Relaxed structures: Ir4Cu3O12

In Ir4Cu3O12, one Cu atom in 6 was replaced by Mn, Sn or Au. All runs used one cell of 38 atoms, in which the atoms and the lattice relaxed.

Ir4Cu3O12 (Im-3), relaxed in r2SCAN (our DFT code):
{"group": "Im-3", "cell": {"a": 7.36}, "sites": [["Cu", "6b", 0, 0, 0.5], ["Ir", "8c", 0.25, 0.25, 0.25], ["O", "24g", 0, 0.1759, 0.3162]]}

Ir4Cu3O12 (Im-3), relaxed in PBEsol (our DFT code):
{"group": "Im-3", "cell": {"a": 7.347}, "sites": [["Cu", "6b", 0, 0, 0.5], ["Ir", "8c", 0.25, 0.25, 0.25], ["O", "24g", 0, 0.1766, 0.3144]]}

Ir4Cu3O12 (Im-3), relaxed in SG4 (VASP):
{"group": "Im-3", "cell": {"a": 7.369}, "sites": [["Cu", "6b", 0, 0, 0.5], ["Ir", "8c", 0.25, 0.25, 0.25], ["O", "24g", 0, 0.1769, 0.3146]]}

Ir4Cu3O12 (Im-3), relaxed in HSE12 (our DFT code):
{"group": "Im-3", "cell": {"a": 7.305}, "sites": [["Cu", "6b", 0, 0, 0.5], ["Ir", "8c", 0.25, 0.25, 0.25], ["O", "24g", 0, 0.1735, 0.3192]]}

Ir4Cu3O12 (Im-3), relaxed in HSE06 (our DFT code):
{"group": "Im-3", "cell": {"a": 7.323}, "sites": [["Cu", "6b", 0, 0, 0.5], ["Ir", "8c", 0.25, 0.25, 0.25], ["O", "24g", 0, 0.1743, 0.3186]]}

Mn substituting for Cu in Ir4Cu3O12 (Im-3), 1 in 6, spin-polarized, relaxed in r2SCAN (our DFT code):
{"group": "Pmmm", "cell": {"a": 7.374, "b": 7.378, "c": 7.399}, "sites": [["Cu", "1b", 0.5, 0, 0], ["Cu", "1d", 0.5, 0, 0.5], ["Cu", "1e", 0, 0.5, 0], ["Cu", "1f", 0.5, 0.5, 0], ["Cu", "1g", 0, 0.5, 0.5], ["Ir", "8A", 0.2513, 0.2516, 0.248], ["Mn", "1c", 0, 0, 0.5], ["O", "4u", 0, 0.3176, 0.1756], ["O", "4v", 0.5, 0.185, 0.3232], ["O", "4w", 0.1784, 0, 0.3166], ["O", "4x", 0.3248, 0.5, 0.183], ["O", "4y", 0.3168, 0.1766, 0], ["O", "4z", 0.1781, 0.3174, 0.5]]}

Mn substituting for Cu in Ir4Cu3O12 (Im-3), 1 in 6, spin-polarized, relaxed in PBEsol (our DFT code) (doubtful):
{"group": "Pmmm", "cell": {"a": 7.342, "b": 7.358, "c": 7.376}, "sites": [["Cu", "1b", 0.5, 0, 0], ["Cu", "1d", 0.5, 0, 0.5], ["Cu", "1e", 0, 0.5, 0], ["Cu", "1f", 0.5, 0.5, 0], ["Cu", "1g", 0, 0.5, 0.5], ["Ir", "8A", 0.2509, 0.2512, 0.2486], ["Mn", "1c", 0, 0, 0.5], ["O", "4u", 0, 0.3153, 0.1763], ["O", "4v", 0.5, 0.187, 0.3239], ["O", "4w", 0.1778, 0, 0.3166], ["O", "4x", 0.3243, 0.5, 0.1848], ["O", "4y", 0.3138, 0.1758, 0], ["O", "4z", 0.179, 0.3165, 0.5]]}

Sn substituting for Cu in Ir4Cu3O12 (Im-3), 1 in 6, relaxed in r2SCAN (our DFT code):
38
Lattice="0.0484 7.3595 0 7.3908 0.0486 0 0 0 -7.4902" pbc="T T T"
Cu 3.672 0.053 -7.483
O 2.171 1.189 -7.483
O 4.801 1.549 -7.483
Cu 3.708 3.676 -7.483
Cu 7.407 3.738 -7.483
O 2.637 5.893 -7.483
O 5.213 6.265 -7.483
O 7.387 2.379 -6.182
O 7.414 5.078 -6.18
O 2.408 3.684 -6.133
O 4.978 3.726 -6.101
Ir 1.911 5.52 -5.661
Ir 5.508 5.543 -5.681
Ir 1.862 1.887 -5.63
Ir 5.53 1.907 -5.632
O 1.335 0.028 -5.173
O 6.064 7.39 -5.225
O 3.699 1.384 -5.079
O 3.713 5.965 -5.03
Cu 3.676 0.038 -3.738
O 6.304 2.176 -3.738
O 1.52 2.531 -3.738
Cu 0.036 3.684 -3.738
O 1.202 5.233 -3.738
O 6.12 5.157 -3.738
Sn 7.385 7.115 -3.738
O 3.699 1.384 -2.397
O 3.713 5.965 -2.446
O 1.335 0.028 -2.303
O 6.064 7.39 -2.251
Ir 1.862 1.887 -1.845
Ir 5.53 1.907 -1.844
Ir 1.911 5.52 -1.815
Ir 5.508 5.543 -1.795
O 4.978 3.726 -1.374
O 7.387 2.379 -1.294
O 2.408 3.684 -1.343
O 7.414 5.078 -1.296

Sn substituting for Cu in Ir4Cu3O12 (Im-3), 1 in 6, relaxed in PBEsol (our DFT code):
38
Lattice="0.0463 7.3441 0 7.3702 0.0464 0 0 0 -7.4801" pbc="T T T"
Cu 3.659 0.049 -7.473
O 2.151 1.191 -7.473
O 4.776 1.57 -7.473
Cu 3.7 3.668 -7.473
Cu 7.385 3.726 -7.473
O 2.628 5.857 -7.473
O 5.208 6.238 -7.473
O 7.363 2.36 -6.168
O 7.393 5.073 -6.162
O 2.393 3.676 -6.11
O 4.96 3.715 -6.064
Ir 5.495 5.528 -5.67
Ir 1.857 1.882 -5.623
Ir 5.515 1.899 -5.625
Ir 1.899 5.505 -5.648
O 6.048 7.374 -5.256
O 1.342 0.026 -5.187
O 3.69 1.398 -5.069
O 3.701 5.944 -5.028
Cu 3.665 0.035 -3.733
O 6.289 2.133 -3.733
O 1.518 2.507 -3.733
Cu 0.031 3.675 -3.733
O 1.204 5.235 -3.733
O 6.102 5.161 -3.733
Sn 7.358 7.141 -3.733
O 3.69 1.398 -2.396
O 3.701 5.944 -2.437
O 1.342 0.026 -2.279
O 6.048 7.374 -2.209
Ir 1.857 1.882 -1.843
Ir 5.515 1.899 -1.841
Ir 1.899 5.505 -1.817
Ir 5.495 5.528 -1.796
O 2.393 3.676 -1.356
O 4.96 3.715 -1.401
O 7.363 2.36 -1.298
O 7.393 5.073 -1.303

Sn substituting for Cu in Ir4Cu3O12 (Im-3), 1 in 6, relaxed in HSE06 (our DFT code):
38
Lattice="0.0459 7.2736 0 7.4163 0.0453 0 0 0 -7.4501" pbc="T T T"
Cu 3.683 0.047 -7.443
O 2.231 1.189 -7.443
O 4.83 1.491 -7.443
Cu 3.719 3.635 -7.443
Cu 7.431 3.683 -7.443
O 2.618 5.862 -7.443
O 5.169 6.169 -7.443
O 7.415 2.352 -6.166
O 7.436 4.997 -6.158
O 2.436 3.643 -6.099
O 4.997 3.679 -6.083
Ir 1.867 1.862 -5.599
Ir 5.549 1.878 -5.601
Ir 1.914 5.461 -5.629
Ir 5.532 5.478 -5.642
O 6.09 7.301 -5.185
O 1.324 0.031 -5.147
O 3.709 1.364 -5.024
O 3.726 5.933 -4.995
Cu 3.69 0.035 -3.718
O 6.319 2.187 -3.718
O 1.481 2.49 -3.718
Cu 0.038 3.639 -3.718
O 1.197 5.145 -3.718
O 6.157 5.075 -3.718
Sn 7.415 7.015 -3.718
O 3.709 1.364 -2.412
O 3.726 5.933 -2.44
O 1.324 0.031 -2.289
O 6.09 7.301 -2.251
Ir 1.867 1.862 -1.837
Ir 5.549 1.878 -1.834
Ir 1.914 5.461 -1.807
Ir 5.532 5.478 -1.794
O 4.997 3.679 -1.352
O 7.415 2.352 -1.27
O 2.436 3.643 -1.337
O 7.436 4.997 -1.278

Au substituting for Cu in Ir4Cu3O12 (Im-3), 1 in 6, relaxed in r2SCAN (our DFT code):
{"group": "Pmmm", "cell": {"a": 7.357, "b": 7.382, "c": 7.464}, "sites": [["Au", "1b", 0.5, 0, 0], ["Cu", "1c", 0, 0, 0.5], ["Cu", "1d", 0.5, 0, 0.5], ["Cu", "1e", 0, 0.5, 0], ["Cu", "1f", 0.5, 0.5, 0], ["Cu", "1g", 0, 0.5, 0.5], ["Ir", "8A", 0.2484, 0.2525, 0.2538], ["O", "4u", 0, 0.3148, 0.1754], ["O", "4v", 0.5, 0.1889, 0.3282], ["O", "4w", 0.1769, 0, 0.3189], ["O", "4x", 0.3226, 0.5, 0.185], ["O", "4y", 0.3085, 0.1854, 0], ["O", "4z", 0.1821, 0.3241, 0.5]]}

Au substituting for Cu in Ir4Cu3O12 (Im-3), 1 in 6, relaxed in PBEsol (our DFT code):
{"group": "Pmmm", "cell": {"a": 7.345, "b": 7.364, "c": 7.445}, "sites": [["Au", "1b", 0.5, 0, 0], ["Cu", "1c", 0, 0, 0.5], ["Cu", "1d", 0.5, 0, 0.5], ["Cu", "1e", 0, 0.5, 0], ["Cu", "1f", 0.5, 0.5, 0], ["Cu", "1g", 0, 0.5, 0.5], ["Ir", "8A", 0.2488, 0.2522, 0.2538], ["O", "4u", 0, 0.3132, 0.1761], ["O", "4v", 0.5, 0.1902, 0.3277], ["O", "4w", 0.1777, 0, 0.3169], ["O", "4x", 0.3222, 0.5, 0.1867], ["O", "4y", 0.308, 0.1857, 0], ["O", "4z", 0.1839, 0.3234, 0.5]]}

Au substituting for Cu in Ir4Cu3O12 (Im-3), 1 in 6, relaxed in SG4 (VASP):
{"group": "Pmmm", "cell": {"a": 7.364, "b": 7.383, "c": 7.467}, "sites": [["Au", "1b", 0.5, 0, 0], ["Cu", "1c", 0, 0, 0.5], ["Cu", "1d", 0.5, 0, 0.5], ["Cu", "1e", 0, 0.5, 0], ["Cu", "1f", 0.5, 0.5, 0], ["Cu", "1g", 0, 0.5, 0.5], ["Ir", "8A", 0.2489, 0.2521, 0.2538], ["O", "4u", 0, 0.3131, 0.1762], ["O", "4v", 0.5, 0.1904, 0.3278], ["O", "4w", 0.178, 0, 0.317], ["O", "4x", 0.3218, 0.5, 0.1863], ["O", "4y", 0.3085, 0.1857, 0], ["O", "4z", 0.1836, 0.323, 0.5]]}

Au substituting for Cu in Ir4Cu3O12 (Im-3), 1 in 6, relaxed in HSE06 (our DFT code):
{"group": "Pmmm", "cell": {"a": 7.306, "b": 7.361, "c": 7.42}, "sites": [["Au", "1b", 0.5, 0, 0], ["Cu", "1c", 0, 0, 0.5], ["Cu", "1d", 0.5, 0, 0.5], ["Cu", "1e", 0, 0.5, 0], ["Cu", "1f", 0.5, 0.5, 0], ["Cu", "1g", 0, 0.5, 0.5], ["Ir", "8A", 0.2486, 0.2525, 0.2527], ["O", "4u", 0, 0.3184, 0.1744], ["O", "4v", 0.5, 0.1864, 0.3291], ["O", "4w", 0.1751, 0, 0.321], ["O", "4x", 0.3243, 0.5, 0.1811], ["O", "4y", 0.309, 0.183, 0], ["O", "4z", 0.181, 0.3261, 0.5]]}
